Relaxed structures: V5B2Si

The amount of Cl in V5B2Si was varied, by putting it in place of one B atom in cells of 32 and 16 atoms. In each cell the atoms and the lattice relaxed.

Cl substituting for B in V5B2Si (I4/mcm), 12.5% Cl, relaxed in r2SCAN (VASP):
{"group": "Cmm2", "cell": {"a": 8.161, "b": 10.676, "c": 8.265}, "sites": [["B", "2a", 0, 0, 0.6366], ["B", "2a", 0, 0, 0.8668], ["B", "2b", 0, 0.5, 0.1005], ["B", "4d", 0.1144, 0, 0.2498], ["B", "4d", 0.117, 0.5, 0.752], ["Cl", "2b", 0, 0.5, 0.3837], ["Si", "4c", 0.25, 0.25, 0.5007], ["Si", "4c", 0.25, 0.25, 0.9972], ["V", "4d", 0.2441, 0, 0.5046], ["V", "4d", 0.2482, 0, 0.9999], ["V", "4e", 0, 0.1372, 0.4207], ["V", "4e", 0, 0.1381, 0.0812], ["V", "4e", 0, 0.3553, 0.5964], ["V", "4e", 0, 0.3594, 0.9138], ["V", "8f", 0.1683, 0.1381, 0.75], ["V", "8f", 0.1697, 0.3594, 0.2448]]}

Cl substituting for B in V5B2Si (I4/mcm), 12.5% Cl, relaxed in PBEsol (VASP):
{"group": "Cmm2", "cell": {"a": 8.119, "b": 10.625, "c": 8.212}, "sites": [["B", "2a", 0, 0, 0.6355], ["B", "2a", 0, 0, 0.8672], ["B", "2b", 0, 0.5, 0.1018], ["B", "4d", 0.115, 0, 0.25], ["B", "4d", 0.118, 0.5, 0.7521], ["Cl", "2b", 0, 0.5, 0.3827], ["Si", "4c", 0.25, 0.25, 0.5006], ["Si", "4c", 0.25, 0.25, 0.9976], ["V", "4d", 0.2445, 0, 0.5044], ["V", "4d", 0.2482, 0, 0.9999], ["V", "4e", 0, 0.1373, 0.4202], ["V", "4e", 0, 0.1379, 0.0814], ["V", "4e", 0, 0.3563, 0.5954], ["V", "4e", 0, 0.3596, 0.9139], ["V", "8f", 0.1681, 0.138, 0.75], ["V", "8f", 0.1693, 0.3601, 0.2454]]}

Cl substituting for B in V5B2Si (I4/mcm), 25% Cl, relaxed in r2SCAN (VASP):
{"group": "Fmm2", "cell": {"a": 8.17, "b": 10.64, "c": 8.432}, "sites": [["B", "4a", 0, 0, 0.352], ["B", "8d", 0.1166, 0, 0.0022], ["Cl", "4a", 0, 0, 0.6377], ["Si", "8b", 0.25, 0.25, 0.2468], ["V", "8c", 0, 0.1389, 0.1641], ["V", "8c", 0, 0.1455, 0.8505], ["V", "8d", 0.2459, 0, 0.2551], ["V", "16e", 0.1683, 0.1411, 0.4933]]}

Cl substituting for B in V5B2Si (I4/mcm), 25% Cl, relaxed in PBEsol (VASP):
{"group": "Fmm2", "cell": {"a": 8.129, "b": 10.591, "c": 8.356}, "sites": [["B", "4a", 0, 0, 0.3529], ["B", "8d", 0.1174, 0, 0.0022], ["Cl", "4a", 0, 0, 0.636], ["Si", "8b", 0.25, 0.25, 0.2476], ["V", "8c", 0, 0.1392, 0.1639], ["V", "8c", 0, 0.1443, 0.8482], ["V", "8d", 0.2461, 0, 0.2547], ["V", "16e", 0.1678, 0.1404, 0.4945]]}
